Crystal record: La3Cr3Bi4 (I-4)

The starting structure is that of La3Pt3Bi4 (I-43d), with Pt replaced by Cr.

Method
VASP relaxed the atoms and the lattice in PBE, with PBE PAW potentials (Cr_pv, La, Bi), a 520 eV cutoff, Gaussian smearing of 0.1 eV and 4×4×4 k-points along the computed cell's own vectors. The spins are collinear and spin–orbit coupling is left out, so no moment has an orbital part. An atom's moment is the part within a sphere round it, so the atoms' moments needn't add up to the cell's. In a test, such moments on V to Ni lay typically 0.2 to 0.4 μB from measured ordered moments. In a test, a search of spin orders like the one below ended with antiparallel spins for three in four known antiferromagnets, and with parallel ones for seven in eight ferromagnets.

Computing times, on virtual CPUs of a shared Intel Xeon server
Method | k-points | Work | Runs | Total CPU time
PBE (VASP) | 4×4×4 | 1 cell of 20 atoms, relaxed | 8 | 11 h
A total includes any relaxation, mostly from another method's geometry, and further runs for band edges, spin states, other properties or references, whose cells and meshes can differ.

The relaxed crystal lies within 0.1 Å of the higher symmetry I-43d. In a test of crystals so near a higher symmetry, about one in twenty had stopped over 1 meV per atom short of its minimum. The PBE formation energy is against the pure elements, each relaxed by the same method, and has no fitted corrections. In a test on known compounds, such values lay typically 0.05 eV per atom from measured enthalpies, and over 0.18 in one case of ten. It doesn't show whether the crystal is stable against other compounds.

Results
Net spin moment of the 20-atom cell: PBE gives 19.85 μB
Formation energy: PBE gives −0.234 eV/atom
Volume: PBE gives 28.36 Å³ per atom

In PBE the state given has antiparallel spins that don't cancel, and no gap or one of under 0.1 eV. Its spins started with sizes of 3 μB on Cr. The crystal was first relaxed from a start with parallel spins, and two other patterns of signs were then tried at that geometry. The lower lay 10 meV per atom of Cr below the first state, so it was relaxed in its turn and is the one given. The first had parallel spins, with a net moment of 29.87 μB for this cell. So small a difference leaves the true order open. The relaxation kept the symmetry of the atoms and their starting spins. Any distortions of under 0.02 Å were then averaged out. The crystal started in the space group I-43d and ended in I-4. That change may belong to this one state at 0 K, and need not be seen in a sample.

Structure
The crystal is tetragonal, I-4 (No. 82), with a = 10.428 Å, c = 10.433 Å. These and the sites are of the conventional cell, and the computed one has 20 atoms.

Element | Site | Position | Spin moment in PBE (μB)
Cr | 8g | 0.2496, 0.1256, 0.1245 | 3.77
Cr | 2c | 0, 1/2, 1/4 | 3.78
Cr | 2b | 0, 0, 1/2 | −3.59
La | 8g | 0.1212, 0.2492, 0.3765 | 0.17
La | 2d | 1/2, 0, 1/4 | 0.25
La | 2a | 0, 0, 0 | 0.28
Bi | 8g | 0.0805, 0.3305, 0.0436 | −0.06
Bi | 8g | 0.0779, 0.1704, 0.7039 | −0.01